Relaxed structures: TaTiC2

One point defect at a time was put into TaTiC2: C vacancy (next to 4 Ta and 2 Ti); Ta-on-Ti antisite. The perfect cell has 32 atoms. Its lattice was held, and the atoms relaxed.

A neutral C vacancy (next to 4 Ta and 2 Ti) in TaTiC2 (P4/mmm), 32-atom cell, relaxed in PBE (GPAW):
{"group": "I4/mmm", "cell": {"a": 8.834, "c": 8.819}, "sites": [["C", "2b", 0, 0, 0.5], ["C", "4c", 0, 0.5, 0], ["C", "8h", 0.2483, 0.2483, 0], ["C", "16n", 0, 0.2478, 0.2484], ["Ta", "8i", 0, 0.2607, 0], ["Ta", "8j", 0, 0.2498, 0.5], ["Ti", "4d", 0, 0.5, 0.25], ["Ti", "4e", 0, 0, 0.2598], ["Ti", "8f", 0.25, 0.25, 0.25]]}

A neutral Ta-on-Ti antisite in TaTiC2 (P4/mmm), 32-atom cell, relaxed in PBE (GPAW):
{"group": "I4/mmm", "cell": {"a": 8.834, "c": 8.819}, "sites": [["C", "4d", 0, 0.5, 0.25], ["C", "4e", 0, 0, 0.248], ["C", "8f", 0.25, 0.25, 0.25], ["C", "8i", 0, 0.2502, 0], ["C", "8j", 0, 0.2511, 0.5], ["Ta", "2b", 0, 0, 0.5], ["Ta", "16n", 0, 0.2511, 0.2488], ["Ti", "2a", 0, 0, 0], ["Ti", "4c", 0, 0.5, 0], ["Ti", "8h", 0.2494, 0.2494, 0]]}
